Ba2GaBiO6 (Fm-3m)

This crystal was built from Ba2AlBiO6 (Fm-3m) by replacing Al by Ga.

How was it computed?
VASP relaxed the cell in r2SCAN, with PBE PAW potentials (O, Ga_d, Ba_sv_GW, Bi_d), a 520 eV cutoff, Gaussian smearing of 0.02 eV. A copy was also relaxed with the hybrid HSE06 (VASP) and PBEsol (VASP).

Computing times, on virtual CPUs of a shared Intel Xeon server
Method | k-points | One run
r2SCAN (VASP) | 5×5×5 | 2.4 min on 1 CPU
PBEsol (VASP) | 5×5×5 | 59 s on 1 CPU
mBJ (VASP) | 5×5×5 | 3.1 min on 1 CPU
B1WC (VASP) | 3×3×3 | 2.2 min on 16 CPUs
HSE06 (VASP) | 3×3×3 | 3.4 min on 16 CPUs
One run is the wall time to compute the 10-atom cell from scratch, at fixed geometry with those k-points, plus any analysis of its bands, orbitals and charges, which differs between methods. Semilocal runs correct the energies, forces and stresses of B1WC (VASP) and HSE06 (VASP) for a coarse k-mesh, and a single run's time leaves them out.

Spin-orbit coupling is left out of the properties listed below, though the crystal holds Bi. The HSE06 k-mesh is coarse, which can put its gap about 0.1 eV off.

Where are the atoms?
The crystal is cubic (Fm-3m). Its primitive cell in fractional coordinates:
a, b, c = 5.825, 5.825, 5.825 Å; α, β, γ = 60°, 60°, 60°
O 0.7437 0.2563 0.2563
O 0.2563 0.7437 0.7437
O 0.2563 0.7437 0.2563
O 0.7437 0.2563 0.7437
O 0.2563 0.2563 0.7437
O 0.7437 0.7437 0.2563
Ga 0.5 0.5 0.5
Ba 0.25 0.25 0.25
Ba 0.75 0.75 0.75
Bi 0 0 0

What does the calculation predict?
Property | Method and value
Band gap (eV) | r2SCAN gives 0.00, HSE06 gives 0.58, PBEsol gives 0.00
Formation energy (eV/atom) | r2SCAN gives −2.202, HSE06 gives −2.005, PBEsol gives −2.074
Volume per atom (Å³) | r2SCAN gives 13.98, HSE06 gives 13.74, PBEsol gives 13.83
Bulk modulus (GPa) | PBEsol gives 130

It has no band gap in r2SCAN. Local-orbital vdW-DF2 in the program SIESTA disagrees on the volume per atom, giving 15.85 Å³. VdW-DF2 in the program VASP disagrees on the volume per atom, giving 15.47 Å³.

What is known of its stability?
At 0 K, r2SCAN finds no imaginary vibration at the zone centre, though PBEsol finds it unstable, with imaginary vibration at the zone centre (down to 65i cm⁻¹).